Orthorhombic Ho2RhCoNi2 from first principles

The starting structure is that of LaRhZn (Pnma), with La replaced by Ho, Zn replaced by Ni, and the Rh on one of its sites replaced by Co.

Method
VASP relaxed the atoms and the lattice in PBE, with PBE PAW potentials (Co, Ni_pv, Rh_pv, Ho_3), a 520 eV cutoff, Gaussian smearing of 0.1 eV and 4×7×2 k-points along the computed cell's own vectors. The spins are collinear and spin–orbit coupling is left out, so no moment has an orbital part. An atom's moment is the part within a sphere round it, so the atoms' moments needn't add up to the cell's. In a test, such moments on V to Ni lay typically 0.2 to 0.4 μB from measured ordered moments. In a test, a search of spin orders like the one below ended with antiparallel spins for three in four known antiferromagnets, and with parallel ones for seven in eight ferromagnets.

Computing times, on virtual CPUs of a shared Intel Xeon server
Method | k-points | Work | Runs | Total CPU time
PBE (VASP) | 4×7×2 | 1 cell of 24 atoms, relaxed | 4 | 9.6 h
A total includes any relaxation, mostly from another method's geometry, and further runs for band edges, spin states, other properties or references, whose cells and meshes can differ.

The 4f electrons of Ho are frozen in the core, as in Ho³⁺, so no computed moment includes theirs. By Hund's rules the free ion has 10 μB, from spin and orbit together, and a crystal's field can lower that. The PBE formation energy is against the pure elements, each relaxed by the same method, and has no fitted corrections. In a test on known compounds, such values lay typically 0.05 eV per atom from measured enthalpies, and over 0.18 in one case of ten. It doesn't show whether the crystal is stable against other compounds.

Structure
The crystal is orthorhombic, Pnma (No. 62), with a = 6.721 Å, b = 3.819 Å, c = 15.656 Å. These and the sites are of the conventional cell, and the computed one has 24 atoms.

Element | Site | Position | Spin moment in PBE, without the 4f electrons of Ho (μB)
Co | 4c | 0.2242, 1/4, 0.4362 | 1.08
Ni | 4c | 0.1509, 1/4, 0.8616 | 0.37
Ni | 4c | 0.0079, 3/4, 0.4432 | 0.33
Rh | 4c | 0.2328, 3/4, 0.1885 | 0.02
Ho | 4c | 0.1580, 1/4, 0.0609 | −0.12
Ho | 4c | 0.0338, 1/4, 0.2853 | −0.06

Results
Property | Method and value
Net spin moment of the 24-atom cell, without the 4f electrons of Ho | PBE gives 6.12 μB
Formation energy | PBE gives −0.382 eV/atom
Volume | PBE gives 16.74 Å³ per atom

In PBE the state given has parallel spins, and no gap or one of under 0.1 eV. Its spins started with sizes of 2.5 μB on Co and 1.5 μB on Ni. The crystal was first relaxed from a start with parallel spins, and two other patterns of signs were then tried at that geometry. The first state is the one given. The nearest other had antiparallel spins that cancel, and lay within 1 meV per atom of Co or Ni of it, above or below. So small a difference leaves the true order open. The relaxation kept the symmetry of the atoms and their starting spins. Any distortions of under 0.02 Å were then averaged out.